Relaxed structures: LiO

Biaxial strain was applied to LiO in the (10-10) plane. Positive strain is tensile. The atoms and the rest of the lattice relaxed, so that the only stress is the imposed one.

LiO (P63/mmc), relaxed in HSE06 (VASP):
{"group": "P6_3/mmc", "cell": {"a": 3.12, "c": 7.611}, "sites": [["Li", "2a", 0, 0, 0], ["Li", "2c", "1/3", "2/3", 0.25], ["O", "4f", "1/3", "2/3", 0.6511]]}

LiO (P63/mmc), relaxed in ωB97X (VASP):
{"group": "P6_3/mmc", "cell": {"a": 3.151, "c": 7.646}, "sites": [["Li", "2a", 0, 0, 0], ["Li", "2c", "1/3", "2/3", 0.25], ["O", "4f", "1/3", "2/3", 0.652]]}

LiO (P63/mmc), -1.5% biaxial strain in the (10-10) plane, relaxed in HSE06 (VASP):
{"group": "Cmcm", "cell": {"a": 3.073, "b": 5.44, "c": 7.497}, "sites": [["Li", "4a", 0, 0, 0], ["Li", "4c", 0, 0.3324, 0.75], ["O", "8f", 0, 0.3363, 0.1499]]}

LiO (P63/mmc), -1.5% biaxial strain in the (10-10) plane, relaxed in PBEsol (VASP):
{"group": "Cmcm", "cell": {"a": 3.078, "b": 5.449, "c": 7.445}, "sites": [["Li", "4a", 0, 0, 0], ["Li", "4c", 0, 0.3333, 0.75], ["O", "8f", 0, 0.3353, 0.1474]]}

LiO (P63/mmc), -1.5% biaxial strain in the (10-10) plane, relaxed in r2SCAN (VASP):
{"group": "Cmcm", "cell": {"a": 3.058, "b": 5.414, "c": 7.467}, "sites": [["Li", "4a", 0, 0, 0], ["Li", "4c", 0, 0.3319, 0.75], ["O", "8f", 0, 0.3365, 0.1473]]}

LiO (P63/mmc), -1.5% biaxial strain in the (10-10) plane, relaxed in ωB97X (VASP):
{"group": "Cmcm", "cell": {"a": 3.103, "b": 5.499, "c": 7.53}, "sites": [["Li", "4a", 0, 0, 0], ["Li", "4c", 0, 0.3315, 0.75], ["O", "8f", 0, 0.337, 0.1507]]}

LiO (P63/mmc), -3% biaxial strain in the (10-10) plane, relaxed in HSE06 (VASP):
{"group": "Cmcm", "cell": {"a": 3.026, "b": 5.478, "c": 7.383}, "sites": [["Li", "4a", 0, 0, 0], ["Li", "4c", 0, 0.3316, 0.75], ["O", "8f", 0, 0.3389, 0.1486]]}

LiO (P63/mmc), -3% biaxial strain in the (10-10) plane, relaxed in PBEsol (VASP):
{"group": "Cmcm", "cell": {"a": 3.031, "b": 5.485, "c": 7.332}, "sites": [["Li", "4a", 0, 0, 0], ["Li", "4c", 0, 0.3338, 0.75], ["O", "8f", 0, 0.3366, 0.146]]}

LiO (P63/mmc), -3% biaxial strain in the (10-10) plane, relaxed in r2SCAN (VASP):
{"group": "Cmcm", "cell": {"a": 3.012, "b": 5.448, "c": 7.353}, "sites": [["Li", "4a", 0, 0, 0], ["Li", "4c", 0, 0.3305, 0.75], ["O", "8f", 0, 0.339, 0.146]]}

LiO (P63/mmc), -3% biaxial strain in the (10-10) plane, relaxed in ωB97X (VASP):
{"group": "Cmcm", "cell": {"a": 3.056, "b": 5.539, "c": 7.415}, "sites": [["Li", "4a", 0, 0, 0], ["Li", "4c", 0, 0.3302, 0.75], ["O", "8f", 0, 0.3404, 0.1495]]}

LiO (P63/mmc), -4.5% biaxial strain in the (10-10) plane, relaxed in HSE06 (VASP):
{"group": "Cmcm", "cell": {"a": 2.979, "b": 5.516, "c": 7.268}, "sites": [["Li", "4a", 0, 0, 0], ["Li", "4c", 0, 0.3323, 0.75], ["O", "8f", 0, 0.3402, 0.1473]]}

LiO (P63/mmc), -4.5% biaxial strain in the (10-10) plane, relaxed in PBEsol (VASP):
{"group": "Cmcm", "cell": {"a": 2.985, "b": 5.523, "c": 7.218}, "sites": [["Li", "4a", 0, 0, 0], ["Li", "4c", 0, 0.3346, 0.75], ["O", "8f", 0, 0.3375, 0.1447]]}

LiO (P63/mmc), -4.5% biaxial strain in the (10-10) plane, relaxed in r2SCAN (VASP):
{"group": "Cmcm", "cell": {"a": 2.965, "b": 5.489, "c": 7.239}, "sites": [["Li", "4a", 0, 0, 0], ["Li", "4c", 0, 0.3326, 0.75], ["O", "8f", 0, 0.3389, 0.1447]]}

LiO (P63/mmc), -4.5% biaxial strain in the (10-10) plane, relaxed in ωB97X (VASP):
{"group": "Cmcm", "cell": {"a": 3.008, "b": 5.585, "c": 7.301}, "sites": [["Li", "4a", 0, 0, 0], ["Li", "4c", 0, 0.3312, 0.75], ["O", "8f", 0, 0.3414, 0.1482]]}

LiO (P63/mmc), -4.5% biaxial strain in the (10-10) plane, other dimensions held, relaxed in HSE06 (VASP):
{"group": "Cmcm", "cell": {"a": 2.979, "b": 5.403, "c": 7.268}, "sites": [["Li", "4a", 0, 0, 0], ["Li", "4c", 0, 0.3359, 0.75], ["O", "8f", 0, 0.3355, 0.1473]]}

LiO (P63/mmc), -4.5% biaxial strain in the (10-10) plane, other dimensions held, relaxed in PBEsol (VASP):
{"group": "Cmcm", "cell": {"a": 2.985, "b": 5.413, "c": 7.218}, "sites": [["Li", "4a", 0, 0, 0], ["Li", "4c", 0, 0.3356, 0.75], ["O", "8f", 0, 0.3352, 0.1447]]}

LiO (P63/mmc), -4.5% biaxial strain in the (10-10) plane, other dimensions held, relaxed in r2SCAN (VASP):
{"group": "Cmcm", "cell": {"a": 2.965, "b": 5.378, "c": 7.239}, "sites": [["Li", "4a", 0, 0, 0], ["Li", "4c", 0, 0.339, 0.75], ["O", "8f", 0, 0.3327, 0.1447]]}

LiO (P63/mmc), -4.5% biaxial strain in the (10-10) plane, other dimensions held, relaxed in ωB97X (VASP):
{"group": "Cmcm", "cell": {"a": 3.008, "b": 5.456, "c": 7.301}, "sites": [["Li", "4a", 0, 0, 0], ["Li", "4c", 0, 0.3345, 0.75], ["O", "8f", 0, 0.3366, 0.1483]]}
